Crystal record: ScZrTiAl (P4/nmm)

The starting structure is a calculated one from the Alexandria database (agm005202369).

Our DFT code relaxed the cell in r2SCAN, with our DFT code's soft PAW datasets, plane waves to 500 eV, Gaussian smearing of 0.1 eV. That geometry also served for the hybrid HSE06 (our DFT code). A copy was also relaxed with PBEsol (our DFT code) and the machine-learned potential MACE-MPA-0.

Computing times, on virtual CPUs of a shared AMD EPYC server
Method | k-points | One run
r2SCAN (our DFT code) | 9×9×4 | 50 s on 1 CPU
r2SCAN (GPAW) | 9×9×4 | not given
PBEsol (our DFT code) | 9×9×4 | 34 s on 1 CPU
MS1 (VASP) | 9×9×4 | not given
r2SCAN+SOC (our DFT code) | 9×9×4 | 57 s on 6 CPUs
HSE06 (our DFT code) | 9×9×4 | 92 s on 6 CPUs
MACE-MPA-0 | n/a | under 1 s on 1 CPU
PBEsol+DMFT (w2dynamics) | 8×8×4 | not given
One run is the wall time to compute the 8-atom cell from scratch, at fixed geometry with those k-points, plus any analysis of its bands, orbitals and charges, which differs between methods. DMFT's k-points and times are for primitive cells, which can have fewer atoms, and one run covers its bands and all the iterations of its loop.

HSE06 tends to make a metal's bands too wide and its moments too large, so a GGA is often nearer to measurement. The density of states is a broadened average over interpolated bands, and can be 20% or more from the value at the Fermi level itself.

The crystal is tetragonal (P4/nmm). Its primitive cell in JSON:
{"lattice_angstrom": [[4.1958, 0.0, 0.0], [0.0, 4.1958, 0.0], [0.0, 0.0, 8.9356]], "species": ["Al", "Al", "Sc", "Sc", "Ti", "Ti", "Zr", "Zr"], "fractional": [[0.5, 0.0, 0.7297], [0.0, 0.5, 0.2703], [0.0, 0.0, 0.0], [0.5, 0.5, 0.0], [0.0, 0.0, 0.5], [0.5, 0.5, 0.5], [0.5, 0.0, 0.2653], [0.0, 0.5, 0.7347]]}

Property | r2SCAN | HSE06 | PBEsol | MACE-MPA-0
Formation energy (eV/atom) | −0.247 | n/a | −0.244 | −0.221
Volume per atom (Å³) | 19.66 | n/a | 19.00 | 19.61
Bulk modulus (GPa) | n/a | n/a | 92 | 96
Density of states at E_F (states/eV per atom) | 0.86 | 0.68 | 0.88 | n/a
Shear modulus (GPa) | n/a | n/a | 49 | 48
Debye temperature from elasticity (K) | n/a | n/a | 406 | 404
Highest phonon at Γ (cm⁻¹) | n/a | n/a | 284 | 236

It has no band gap in r2SCAN, and the states at the Fermi level are mainly Ti d, Sc d and Zr d. It has none in HSE06 either. Dynamical mean-field theory (PBEsol+DMFT in w2dynamics; U = 3.7 eV and J = 0.57 eV on Ti d) describes the paramagnet at 600 K. Such results depend on U and J. The paramagnet is a Fermi liquid. It has a mass enhancement of 1.1 and no large unscreened d moment.

At 0 K, PBEsol finds no imaginary vibration at the zone centre.